Relaxed structures: Bi3SbSeTe5

Films of Bi3SbSeTe5 with (010) faces were cut to different thicknesses. Each has the bulk's composition, and bare surfaces. Indices refer to the conventional cell of the ordered crystal (Cm). The in-plane lattice was held at the bulk's, and all atoms relaxed.

The (010) surface of Bi3SbSeTe5 (Cm), 4.3 Å film, relaxed in PBE (VASP):
20
Lattice="7.575 0.0069 0 -2.419 21.3642 0 0 0 15.156" pbc="T T F"
Te 3.811 0.132 5.212
Te -0.98 17.693 5.247
Sb 4.301 19.433 5.338
Bi 0.861 2.023 5.65
Te 6.038 3.787 5.768
Se 2.909 17.78 6.737
Bi 0.606 19.297 7.008
Bi 4.647 1.922 7.402
Te 5.168 21.191 7.438
Te 0.999 14.283 7.548
Te 2.208 3.601 7.608
Te 6.377 10.508 7.718
Bi 3.437 12.604 7.754
Bi 1.816 8.615 8.148
Se 4.119 7.098 8.419
Te 4.828 14.469 9.388
Bi -0.349 12.705 9.506
Sb 5.511 8.751 9.818
Te 0.229 7.011 9.909
Te 2.601 10.814 9.944

The (010) surface of Bi3SbSeTe5 (Cm), 6.5 Å film, relaxed in PBE (VASP) (doubtful: the cell's symmetry or starting geometry may have kept it from a lower structure):
30
Lattice="7.575 0.0069 0 -2.419 21.3642 0 0 0 17.312" pbc="T T F"
Te -1.266 16.82 5.595
Te 2.368 15.254 5.674
Bi 5.263 14.042 6.139
Te 0.412 12.318 6.223
Sb 3.668 17.833 6.337
Te 1.206 20.448 6.546
Te 6.347 3.031 6.564
Se 1.589 8.477 6.692
Bi 1.263 1.283 7.14
Bi -0.745 9.829 7.112
Bi 4.975 0.823 8.656
Te 2.936 3.229 8.656
Te 6.701 4.785 8.656
Sb 3.169 8.937 8.656
Te 3.934 11.779 8.656
Bi 1.529 13.904 8.656
Te -1.474 15.277 8.656
Se 2.902 16.778 8.656
Bi 0.124 18.597 8.656
Te 4.918 19.828 8.656
Bi 1.263 1.283 10.172
Bi -0.745 9.829 10.2
Se 1.589 8.477 10.62
Te 6.347 3.031 10.748
Te 1.206 20.448 10.766
Sb 3.668 17.833 10.975
Te 0.412 12.318 11.089
Bi 5.263 14.042 11.173
Te 2.368 15.254 11.638
Te -1.266 16.82 11.717

The (010) surface of Bi3SbSeTe5 (Cm), 8.6 Å film, relaxed in PBE (VASP):
40
Lattice="7.575 0.0069 0 -2.419 21.3642 0 0 0 19.468" pbc="T T F"
Te 3.768 0.016 5.14
Te 6.135 3.726 5.137
Bi 0.994 1.997 5.361
Te -1.15 17.575 5.357
Sb 4.152 19.337 5.402
Se 2.824 17.83 7.011
Bi 4.835 2.081 7.113
Bi 0.418 19.305 7.088
Te 2.279 3.719 7.32
Te 5.15 21.34 7.303
Te 1.098 14.342 7.458
Te 6.366 10.555 7.588
Bi 1.724 8.646 7.699
Bi 3.569 12.723 7.68
Se 4.033 7.106 7.827
Te 0.238 6.979 9.529
Sb 5.369 8.618 9.473
Bi -0.16 12.718 9.514
Te 2.614 10.708 9.644
Te 4.88 14.395 9.649
Te 3.823 0.026 9.824
Te 6.089 3.713 9.819
Te -0.971 17.661 9.939
Bi 1.049 2.036 9.954
Sb 4.159 19.3 9.995
Se 2.824 17.789 11.641
Bi 4.778 2.041 11.788
Bi 0.514 19.328 11.769
Te 5.156 21.237 11.88
Te 2.308 3.66 12.01
Te 1.069 14.401 12.148
Te 6.36 10.657 12.165
Bi 1.628 8.623 12.381
Bi 3.625 12.763 12.355
Se 4.033 7.148 12.457
Te 0.06 6.893 14.111
Sb 5.361 8.655 14.066
Bi -0.215 12.679 14.107
Te 2.559 10.698 14.328
Te 4.926 14.408 14.331
